Crystal record: Sr3RuMnO7 (I4mm)

The starting structure is Materials Project mp-1218426.

VASP relaxed the atoms and the lattice in PBE+U, with PBE PAW potentials (O, Mn_pv, Sr_sv, Ru_pv), a 520 eV cutoff, Gaussian smearing of 0.05 eV, U = 3.9 eV on Mn d and 6×6×6 k-points along the computed cell's own vectors. r2SCAN was run once at that geometry, with no U, from the same starting spins. The spins are collinear and spin–orbit coupling is left out, so no moment has an orbital part. An atom's moment is the part within a sphere round it, so the atoms' moments needn't add up to the cell's. In a test, such moments on V to Ni lay typically 0.2 to 0.4 μB from measured ordered moments. In a test, a search of spin orders like the one below ended with antiparallel spins for three in four known antiferromagnets, and with parallel ones for seven in eight ferromagnets.

Computing times, on virtual CPUs of a shared Intel Xeon server
Method | k-points | Work | Runs | Total CPU time
PBE+U (VASP) | 6×6×6 | 1 cell of 12 atoms, relaxed | 9 | 4.5 h
r2SCAN (VASP) | 6×6×6 | 1 cell of 12 atoms, fixed geometry | 1 | 21 min
A total includes any relaxation, mostly from another method's geometry, and further runs for band edges, spin states, other properties or references, whose cells and meshes can differ.

A machine-learned potential finds that the relaxed structure, once disturbed, distorts and gains about 8 meV per atom or more. In a metal, r2SCAN tends to overstate moments. The PBE+U formation energy is against the pure elements, each relaxed by the same method but with no U on Mn. It includes the fitted corrections of Wang et al. (2021) that the Materials Project uses: −0.687 eV for each O and −1.668 eV for each Mn. In a test on known compounds, such values lay typically 0.05 eV per atom from measured enthalpies, and over 0.18 in one case of ten. It doesn't show whether the crystal is stable against other compounds.

The crystal is tetragonal, I4mm (No. 107), with a = 3.932 Å, c = 20.476 Å. These and the sites are of the conventional cell, and the computed one has 12 atoms.

Element | Site | Position | Spin moment in PBE+U (μB) | Spin moment in r2SCAN (μB)
O | 2a | 0, 0, 0.1938 | −0.06 | −0.01
O | 2a | 0, 0, 0.8045 | 0.07 | 0.06
O | 4b | 0, 1/2, 0.0961 | −0.05 | 0.01
O | 4b | 0, 1/2, 0.4022 | 0.18 | 0.19
O | 2a | 0, 0, 0.0003 | 0.11 | 0.13
Mn | 2a | 0, 0, 0.0998 | 3.47 | 3.19
Sr | 2a | 0, 0, 0.3136 | 0.00 | 0.00
Sr | 2a | 0, 0, 0.6815 | 0.00 | 0.00
Sr | 2a | 0, 0, 0.5066 | 0.01 | 0.00
Ru | 2a | 0, 0, 0.9032 | 1.54 | 1.65

Net spin moment of the 12-atom cell: PBE+U gives 5.69 μB, r2SCAN gives 5.70 μB
Formation energy: PBE+U gives −2.514 eV/atom
Volume: PBE+U gives 13.19 Å³ per atom

In PBE+U the state given has parallel spins, and no gap or one of under 0.1 eV. Its spins started with sizes of 5 μB on Mn and 2 μB on Ru. The crystal was first relaxed from a start with parallel spins, and two other patterns of signs were then tried at that geometry. The first state is the one given. The nearest other had antiparallel spins that cancel, and lay 1 meV per atom of Mn or Ru above it. So small a difference leaves the true order open. The relaxation kept the symmetry of the atoms and their starting spins. Any distortions of under 0.02 Å were then averaged out.